Relaxed structures: YGa4AlN6

The amount of C in YGa4AlN6 was varied, by putting it in place of one N atom (site 6 of 6) in cells of 36 and 12 atoms. In each cell the atoms and the lattice relaxed.

YGa4AlN6 (P3m1), relaxed in r2SCAN (GPAW):
{"group": "P3m1", "cell": {"a": 3.271, "c": 16.085}, "sites": [["Al", "1a", 0, 0, 0.9999], ["Ga", "1a", 0, 0, 0.317], ["Ga", "1a", 0, 0, 0.683], ["Ga", "1b", "1/3", "2/3", 0.1564], ["Ga", "1b", "1/3", "2/3", 0.8436], ["N", "1a", 0, 0, 0.1177], ["N", "1a", 0, 0, 0.4386], ["N", "1a", 0, 0, 0.8059], ["N", "1b", "1/3", "2/3", 0.2794], ["N", "1b", "1/3", "2/3", 0.6429], ["N", "1b", "1/3", "2/3", 0.967], ["Y", "1b", "1/3", "2/3", 0.4986]]}

C substituting for N (site 6 of 6) in YGa4AlN6 (P3m1), 5.56% C, relaxed in PBE (VASP):
{"group": "P31m", "cell": {"a": 5.702, "c": 16.18}, "sites": [["Al", "1a", 0, 0, 0.9992], ["Al", "2b", "1/3", "2/3", 0.0007], ["C", "1a", 0, 0, 0.8057], ["Ga", "1a", 0, 0, 0.3172], ["Ga", "1a", 0, 0, 0.6823], ["Ga", "2b", "1/3", "2/3", 0.317], ["Ga", "2b", "1/3", "2/3", 0.6828], ["Ga", "3c", 0, 0.3327, 0.8441], ["Ga", "3c", 0, 0.3327, 0.1568], ["N", "1a", 0, 0, 0.1178], ["N", "1a", 0, 0, 0.4378], ["N", "2b", "1/3", "2/3", 0.1188], ["N", "2b", "1/3", "2/3", 0.4377], ["N", "2b", "1/3", "2/3", 0.806], ["N", "3c", 0, 0.3331, 0.2793], ["N", "3c", 0, 0.3359, 0.968], ["N", "3c", 0, 0.3369, 0.6416], ["Y", "3c", 0, 0.3335, 0.4982]]}

C substituting for N (site 6 of 6) in YGa4AlN6 (P3m1), 16.7% C, spin-polarized, relaxed in PBE (VASP):
12
Lattice="3.2912 0 0 -1.6456 2.8502 0 0 0 16.3594" pbc="T T T"
Al 1.646 0.95 0.057
N 1.646 0.95 1.963
Ga 0 0 2.594
N 0 0 4.57
Ga 1.646 0.95 5.189
N 1.646 0.95 7.135
Y 0 0 8.118
N 0 0 10.426
Ga 1.646 0.95 11.112
C 1.646 0.95 13.134
Ga 0 0 13.887
N 0 0 15.881

C substituting for N (site 6 of 6) in YGa4AlN6 (P3m1), 16.7% C, spin-polarized, relaxed in r2SCAN (GPAW):
12
Lattice="3.2793 0 0 -1.6397 2.84 0 0 0 16.3078" pbc="T T T"
Al 1.64 0.947 0.064
N 1.64 0.947 1.957
Ga 0 0 2.584
N 0 0 4.556
Ga 1.64 0.947 5.166
N 1.64 0.947 7.116
Y 0 0 8.083
N 0 0 10.384
Ga 1.64 0.947 11.067
C 1.64 0.947 13.09
Ga 0 0 13.856
N 0 0 15.848
